Crystal record: In2SnS (Pmn21)

In2SnS was built from In2SnSe (I-42d) by rearranging the Se and Sn atoms into a pattern of space group Pmn21, then replacing Se by S.

Method
We optimised the atoms and lattice with plane-wave r2SCAN in VASP, keeping the symmetry. For comparison we relaxed it with PBEsol (VASP) and the machine-learned potential PET-OMAD-S.

Computing times, on virtual CPUs of a shared Intel Xeon server
Method | k-points | One run
r2SCAN (VASP) | 8×4×6 | not given
r2SCAN (GPAW) | 8×4×6 | 5.2 min on 8 CPUs
PBEsol (VASP) | 8×4×6 | not given
HSE06 (VASP) | 8×4×6 | not given
PET-OMAD-S | n/a | under 1 s on 1 CPU
One run is the wall time to compute the 8-atom cell from scratch, at fixed geometry with those k-points, plus any analysis of its bands, orbitals and charges, which differs between methods. HSE06 (VASP) takes its exact exchange from every second k-point along each axis.

The formation energy's elemental references include the S8 molecule.

Structure
data_In2SnS
_symmetry_space_group_name_H-M 'Pmn21'
_symmetry_Int_Tables_number 31
_cell_length_a 4.649
_cell_length_b 8.866
_cell_length_c 6.033
_cell_angle_alpha 90
_cell_angle_beta 90
_cell_angle_gamma 90
loop_
_atom_site_label
_atom_site_fract_x
_atom_site_fract_y
_atom_site_fract_z
S1 0 0.9033 0.9934
Sn1 0 0.3834 0.0187
In1 0 0.1384 0.7236
In2 0 0.6512 0.7644

Properties
Method | Formation energy (eV/atom) | Volume per atom (Å³)
r2SCAN | −0.275 | 31.08
PBEsol | −0.160 | 30.28
PET-OMAD-S | −0.169 | 30.19

It has no band gap in r2SCAN. It has none in HSE06 either.

Stability
At 0 K, PET-OMAD-S finds a vibration that is very soft or unstable.